Relaxed structures: Nb2RuPd5

One point defect at a time was put into Nb2RuPd5: Ru vacancy; O interstitial; N interstitial. The perfect cell has 32 atoms. Its lattice was held, and the atoms relaxed.

Nb2RuPd5 (Pbam), relaxed in r2SCAN+D3(BJ)-ATM:
{"group": "Pbam", "cell": {"a": 5.597, "b": 11.164, "c": 3.848}, "sites": [["Nb", "4g", 0.2236, 0.8831, 0], ["Pd", "2d", 0, 0.5, 0.5], ["Pd", "4g", 0.237, 0.6273, 0], ["Pd", "4h", 0.0208, 0.251, 0.5], ["Ru", "2b", 0, 0, 0.5]]}

A neutral Ru vacancy in Nb2RuPd5 (Pbam), 32-atom cell, relaxed in r2SCAN:
{"group": "C2/m", "cell": {"a": 11.223, "b": 7.714, "c": 11.194, "beta": 90.0}, "sites": [["Nb", "8j", 0.112, 0.2495, 0.8837], ["Nb", "8j", 0.1382, 0.2501, 0.3841], ["Pd", "2c", 0, 0, 0.5], ["Pd", "2d", 0, 0.5, 0.5], ["Pd", "4i", 0.0064, 0.5, 0.2465], ["Pd", "4i", 0.0094, 0, 0.2501], ["Pd", "4i", 0.2404, 0, 0.755], ["Pd", "4i", 0.2405, 0.5, 0.7522], ["Pd", "4i", 0.2462, 0.5, 0.9971], ["Pd", "8j", 0.1191, 0.2497, 0.6283], ["Pd", "8j", 0.1286, 0.2502, 0.1238], ["Ru", "2a", 0, 0, 0], ["Ru", "4i", 0.2494, 0.5, 0.4994]]}

A neutral Ru vacancy in Nb2RuPd5 (Pbam), 32-atom cell, relaxed in PBEsol:
{"group": "C2/m", "cell": {"a": 11.138, "b": 7.679, "c": 11.112, "beta": 90.0}, "sites": [["Nb", "8j", 0.1126, 0.2507, 0.8834], ["Nb", "8j", 0.137, 0.2502, 0.3831], ["Pd", "2c", 0, 0, 0.5], ["Pd", "2d", 0, 0.5, 0.5], ["Pd", "4i", 0.0064, 0.5, 0.2468], ["Pd", "4i", 0.0089, 0, 0.2498], ["Pd", "4i", 0.2404, 0, 0.7546], ["Pd", "4i", 0.2408, 0.5, 0.7519], ["Pd", "4i", 0.2468, 0.5, 0.9976], ["Pd", "8j", 0.1195, 0.2497, 0.6281], ["Pd", "8j", 0.1289, 0.2499, 0.1242], ["Ru", "2a", 0, 0, 0], ["Ru", "4i", 0.2495, 0.5, 0.4995]]}

A neutral Ru vacancy in Nb2RuPd5 (Pbam), 32-atom cell, relaxed in r2SCAN+D3(BJ)-ATM:
{"group": "C2/m", "cell": {"a": 11.193, "b": 7.696, "c": 11.164, "beta": 90.0}, "sites": [["Nb", "8j", 0.112, 0.25, 0.8837], ["Nb", "8j", 0.138, 0.2502, 0.3839], ["Pd", "2c", 0, 0, 0.5], ["Pd", "2d", 0, 0.5, 0.5], ["Pd", "4i", 0.0065, 0.5, 0.2465], ["Pd", "4i", 0.0094, 0, 0.2501], ["Pd", "4i", 0.2403, 0, 0.755], ["Pd", "4i", 0.2406, 0.5, 0.7521], ["Pd", "4i", 0.2461, 0.5, 0.9972], ["Pd", "8j", 0.119, 0.2497, 0.6284], ["Pd", "8j", 0.1287, 0.2503, 0.1239], ["Ru", "2a", 0, 0, 0], ["Ru", "4i", 0.2495, 0.5, 0.4994]]}

A neutral O interstitial in Nb2RuPd5 (Pbam), 32-atom cell, relaxed in r2SCAN:
33
Lattice="-5.6113 0 3.8571 5.6113 0 3.8571 0 11.1939 0" pbc="T T T"
Pd -2.8 0.009 1.929
Pd 2.797 0.047 1.929
Ru 0.028 0.071 1.929
Pd 2.665 2.725 1.929
Pd -0.093 2.774 1.929
Pd -0.185 5.484 1.929
O 1.58 6.833 1.929
Pd -2.747 8.416 1.929
Pd -0.064 8.554 1.929
Nb 1.257 1.31 3.834
Nb 4.097 4.223 3.844
Nb -4.107 6.933 3.751
Pd 1.461 9.785 3.849
Nb 4.334 9.911 3.839
Nb -4.354 1.31 3.88
Pd -1.469 1.427 3.854
Pd 4.143 1.427 3.86
Pd -4.266 4.175 3.864
Nb -1.515 4.223 3.87
Pd 1.345 4.175 3.85
Pd -1.354 7.031 3.862
Pd 4.257 7.031 3.852
Pd -4.15 9.785 3.865
Nb -1.277 9.911 3.875
Nb 1.504 6.933 3.964
Ru 0.001 0.018 5.786
Pd -0.096 2.794 5.786
Pd 2.703 2.799 5.786
Ru -2.584 5.367 5.786
Pd 0.043 5.61 5.786
Ru 2.746 5.648 5.786
Pd 0.131 8.398 5.786
Pd -2.571 8.576 5.786

A neutral O interstitial in Nb2RuPd5 (Pbam), 32-atom cell, relaxed in PBEsol:
33
Lattice="-5.5689 0 3.8394 5.5689 0 3.8394 0 11.1121 0" pbc="T T T"
Pd -2.783 0.009 1.92
Pd 2.775 0.048 1.92
Ru 0.019 0.063 1.92
Pd 2.666 2.717 1.92
Pd -0.084 2.751 1.92
Pd -0.166 5.448 1.92
O 1.56 6.798 1.92
Pd -2.734 8.349 1.92
Pd -0.066 8.485 1.92
Nb -4.085 6.888 3.74
Nb 1.262 1.311 3.822
Pd -1.451 1.413 3.837
Pd 4.118 1.413 3.842
Pd -4.228 4.142 3.845
Pd 1.34 4.142 3.834
Nb -1.495 4.192 3.843
Nb 4.074 4.192 3.836
Pd -1.347 6.975 3.843
Pd 4.222 6.975 3.836
Pd -4.125 9.717 3.847
Pd 1.444 9.717 3.831
Nb 4.29 9.83 3.826
Nb -4.307 1.311 3.857
Nb 1.484 6.888 3.939
Nb -1.279 9.83 3.853
Ru -0.001 0.018 5.759
Pd -0.088 2.772 5.759
Pd 2.689 2.776 5.759
Ru -2.582 5.346 5.759
Pd 0.039 5.562 5.759
Ru 2.735 5.589 5.759
Pd 0.119 8.34 5.759
Pd -2.566 8.505 5.759

A neutral O interstitial in Nb2RuPd5 (Pbam), 32-atom cell, relaxed in r2SCAN+D3(BJ)-ATM:
33
Lattice="-5.5967 0 3.8478 5.5967 0 3.8478 0 11.1644 0" pbc="T T T"
Pd -2.794 0.009 1.924
Pd 2.79 0.046 1.924
Ru 0.026 0.07 1.924
Pd 2.659 2.719 1.924
Pd -0.093 2.767 1.924
Pd -0.181 5.47 1.924
O 1.573 6.819 1.924
Pd -2.738 8.394 1.924
Pd -0.061 8.529 1.924
Nb -4.098 6.916 3.74
Nb 1.256 1.308 3.827
Pd -1.466 1.424 3.845
Pd 1.341 4.163 3.841
Nb 4.087 4.211 3.836
Pd 4.247 7.012 3.843
Pd 1.458 9.758 3.84
Nb 4.321 9.884 3.831
Nb -4.34 1.308 3.869
Pd 4.131 1.424 3.851
Pd -4.256 4.163 3.855
Nb -1.51 4.211 3.86
Pd -1.35 7.012 3.853
Pd -4.138 9.758 3.856
Nb -1.275 9.884 3.865
Nb 1.499 6.916 3.955
Ru 0.002 0.018 5.772
Pd -0.096 2.787 5.772
Pd 2.695 2.791 5.772
Ru -2.581 5.356 5.772
Pd 0.042 5.594 5.772
Ru 2.74 5.63 5.772
Pd 0.13 8.377 5.772
Pd -2.566 8.551 5.772

A neutral N interstitial in Nb2RuPd5 (Pbam), 32-atom cell, relaxed in r2SCAN:
33
Lattice="-5.6113 0 3.8571 5.6113 0 3.8571 0 11.1939 0" pbc="T T T"
Pd -2.804 0.012 1.929
Pd 2.794 0.035 1.929
Ru 0.017 0.057 1.929
Pd 2.676 2.742 1.929
Pd -0.104 2.782 1.929
Pd -0.118 5.532 1.929
N 1.603 6.826 1.929
Pd -2.729 8.415 1.929
Pd -0.011 8.517 1.929
Nb 1.251 1.315 3.839
Nb -1.529 4.243 3.841
Nb -4.107 6.944 3.765
Nb 4.336 9.91 3.845
Nb -4.361 1.315 3.875
Pd -1.474 1.426 3.856
Pd 4.137 1.426 3.859
Pd -4.273 4.161 3.854
Pd 1.339 4.161 3.861
Nb 4.083 4.243 3.873
Nb 1.504 6.944 3.95
Pd -1.346 7.028 3.862
Pd 4.265 7.028 3.852
Pd -4.148 9.794 3.852
Pd 1.464 9.794 3.862
Nb -1.275 9.91 3.869
Ru -0.007 0.018 5.786
Pd -0.113 2.802 5.786
Pd 2.69 2.787 5.786
Ru -2.619 5.394 5.786
Pd 0.033 5.597 5.786
Ru 2.787 5.612 5.786
Pd 0.116 8.41 5.786
Pd -2.616 8.53 5.786

A neutral N interstitial in Nb2RuPd5 (Pbam), 32-atom cell, relaxed in PBEsol:
33
Lattice="-5.5689 0 3.8394 5.5689 0 3.8394 0 11.1121 0" pbc="T T T"
Pd -2.784 0.014 1.92
Ru 0.01 0.048 1.92
Pd 2.773 0.035 1.92
Pd 2.676 2.735 1.92
Pd -0.093 2.758 1.92
Pd -0.098 5.487 1.92
N 1.563 6.811 1.92
Pd -2.713 8.351 1.92
Pd -0.003 8.446 1.92
Nb -4.085 6.897 3.743
Nb 1.257 1.314 3.827
Pd -1.455 1.413 3.839
Pd 4.114 1.413 3.84
Pd -4.234 4.129 3.833
Pd 1.335 4.129 3.845
Nb -1.506 4.21 3.824
Pd -1.34 6.972 3.843
Pd 4.229 6.972 3.836
Pd -4.121 9.727 3.832
Pd 1.448 9.727 3.846
Nb -1.277 9.827 3.845
Nb 4.292 9.827 3.834
Nb -4.312 1.314 3.852
Nb 4.063 4.21 3.855
Nb 1.484 6.897 3.936
Ru -0.008 0.016 5.759
Pd -0.101 2.775 5.759
Pd 2.681 2.768 5.759
Ru -2.633 5.38 5.759
Pd 0.021 5.547 5.759
Ru 2.773 5.559 5.759
Pd 0.105 8.351 5.759
Pd -2.612 8.456 5.759

A neutral N interstitial in Nb2RuPd5 (Pbam), 32-atom cell, relaxed in r2SCAN+D3(BJ)-ATM:
33
Lattice="-5.5967 0 3.8478 5.5967 0 3.8478 0 11.1644 0" pbc="T T T"
Pd -2.797 0.011 1.924
Pd 2.787 0.034 1.924
Ru 0.016 0.056 1.924
Pd 2.67 2.736 1.924
Pd -0.104 2.774 1.924
Pd -0.117 5.518 1.924
N 1.592 6.81 1.924
Pd -2.721 8.394 1.924
Pd -0.01 8.492 1.924
Nb 1.25 1.313 3.831
Pd -1.471 1.423 3.846
Pd 4.126 1.423 3.849
Pd -4.261 4.151 3.845
Nb -1.523 4.23 3.832
Nb -4.098 6.927 3.753
Pd 4.254 7.01 3.842
Pd -4.136 9.767 3.844
Nb 4.323 9.882 3.837
Nb -4.347 1.313 3.865
Pd 1.335 4.151 3.85
Nb 4.074 4.23 3.864
Nb 1.499 6.927 3.942
Pd -1.342 7.01 3.853
Pd 1.461 9.767 3.852
Nb -1.274 9.882 3.859
Ru -0.006 0.018 5.772
Pd -0.112 2.795 5.772
Pd 2.683 2.78 5.772
Ru -2.613 5.385 5.772
Pd 0.032 5.581 5.772
Ru 2.781 5.595 5.772
Pd 0.115 8.389 5.772
Pd -2.609 8.504 5.772
